Computed properties of Nb3MoS7Se (P3m1)

Nb3MoS7Se was built from W3MoS7Se (P3m1; itself made from WS2 by substitution) by replacing W by Nb.

The DFT code relaxed the cell in PBE+D3(BJ), with the DFT code's soft PAW datasets, plane waves to 420 eV, Gaussian smearing of 0.1 eV.

Computing times, on virtual CPUs of a shared Intel Xeon (Granite Rapids) server
Method | k-points | One run
PBE+D3(BJ) | 12×12×2 | 2 min on 1 CPU
r2SCAN+SOC | 12×12×2 | 12 min on 2 CPUs
One run is the wall time to compute the 12-atom cell from scratch, at fixed geometry with those k-points, plus any analysis of its bands, orbitals and charges, which differs between methods.

The density of states is a broadened average over interpolated bands, and can be 20% or more from the value at the Fermi level itself. The orbitals' densities at the program's own Fermi level add up to more than the PBE+D3(BJ) density of states. Two such values in three are over 10% too low, and some by half. The formation energy's elemental references include the S8 molecule.

data_Nb3MoS7Se
_symmetry_space_group_name_H-M 'P3m1'
_symmetry_Int_Tables_number 156
_cell_length_a 3.28
_cell_length_b 3.28
_cell_length_c 24.098
_cell_angle_alpha 90
_cell_angle_beta 90
_cell_angle_gamma 120
loop_
_atom_site_label
_atom_site_fract_x
_atom_site_fract_y
_atom_site_fract_z
S1 0.3333 0.6667 0.6908
S2 0.6667 0.3333 0.939
S3 0.3333 0.6667 0.5602
S4 0.6667 0.3333 0.8085
S5 0.6667 0.3333 0.4412
S6 0.3333 0.6667 0.0557
S7 0.6667 0.3333 0.3149
Se1 0.3333 0.6667 0.1928
Mo1 0.3333 0.6667 0.378
Nb1 0.3333 0.6667 0.8737
Nb2 0.6667 0.3333 0.6256
Nb3 0.6667 0.3333 0.1197

Property | PBE+D3(BJ)
Formation energy (eV/atom) | −1.075
Volume per atom (Å³) | 18.71
Density of states within 0.4 eV of E_F (states/eV per atom) | 0.52

It has no band gap in PBE+D3(BJ), and the states at the Fermi level are mainly Nb d and S p. The tight-binding model GFN1-xTB disagrees on the density of states within 0.4 eV of E_F, giving 0.73 states/eV per atom.